Relaxed structures: NaInO2

In NaInO2 at 20 GPa, every Na atom was replaced by Cu or Ag. Each began in the structure of NaInO2, and the atoms and the lattice relaxed at 20 GPa within its symmetry.

CuInO2 (R-3m), at 20 GPa, relaxed in PBE (VASP):
{"group": "R-3m", "cell": {"a": 3.221, "c": 14.249}, "sites": [["Cu", "3b", 0, 0, 0.5], ["In", "3a", 0, 0, 0], ["O", "6c", 0, 0, 0.2506]]}

AgInO2 (R-3m), at 20 GPa, relaxed in PBE (VASP):
{"group": "R-3m", "cell": {"a": 3.173, "c": 16.678}, "sites": [["Ag", "3b", 0, 0, 0.5], ["In", "3a", 0, 0, 0], ["O", "6c", 0, 0, 0.2644]]}
